HfZr2NbN4 (P4/mmm)

The starting structure is that of HfN (Fm-3m), with 1/2 of the Hf replaced by Zr and 1/4 of the Hf replaced by Nb in one ordered arrangement.

The geometry is from r2SCAN (our DFT code, 500 eV cutoff) under symmetry constraints. Values from PBEsol (our DFT code) and the machine-learned potential PET-OMat-S follow a separate relaxation.

Computing times, on virtual CPUs of a shared AMD EPYC server
Method | k-points | One run
r2SCAN (our DFT code) | 12×12×4 | 48 s on 1 CPU
r2SCAN (VASP) | 12×12×4 | not given
PBEsol (our DFT code) | 12×12×4 | 36 s on 1 CPU
r2SCAN+D3(BJ)-ATM (our DFT code) | 12×12×4 | 27 s on 1 CPU
HSE06 (our DFT code) | 11×11×4 | 60 s on 6 CPUs
HSE03 (our DFT code) | 11×11×4 | 34 s on 6 CPUs
PET-OMat-S | n/a | under 1 s on 1 CPU
One run is the wall time to compute the 8-atom cell from scratch, at fixed geometry with those k-points, plus any analysis of its bands, orbitals and charges, which differs between methods.

The density of states is a broadened average over interpolated bands, and can be 20% or more from the value at the Fermi level itself.

data_HfZr2NbN4
_symmetry_space_group_name_H-M 'P4/mmm'
_symmetry_Int_Tables_number 123
_cell_length_a 3.201
_cell_length_b 3.201
_cell_length_c 9.077
_cell_angle_alpha 90
_cell_angle_beta 90
_cell_angle_gamma 90
loop_
_atom_site_label
_atom_site_fract_x
_atom_site_fract_y
_atom_site_fract_z
N1 0 0 0
N2 0.5 0.5 0.2532
N3 0 0 0.5
Zr1 0 0 0.2412
Nb1 0.5 0.5 0
Hf1 0.5 0.5 0.5

Property | r2SCAN | PBEsol | PET-OMat-S
Formation energy (eV/atom) | −1.723 | −1.725 | −1.603
Volume per atom (Å³) | 11.63 | 11.38 | 11.77
Bulk modulus (GPa) | n/a | 284 | 252
Density of states at E_F (states/eV per atom) | 0.31 | 0.32 | n/a
Shear modulus (GPa) | n/a | 162 | 126
Debye temperature from elasticity (K) | n/a | 615 | 546
Highest phonon at Γ (cm⁻¹) | n/a | 619 | 566

It has no band gap in r2SCAN, and the states at the Fermi level are mainly Nb d and Zr d. It has none in HSE06 or HSE03 either.

At 0 K, PBEsol finds no imaginary vibration at the zone centre, though PET-OMat-S finds it unstable, with imaginary vibration in a supercell of 32 atoms (down to 131i cm⁻¹).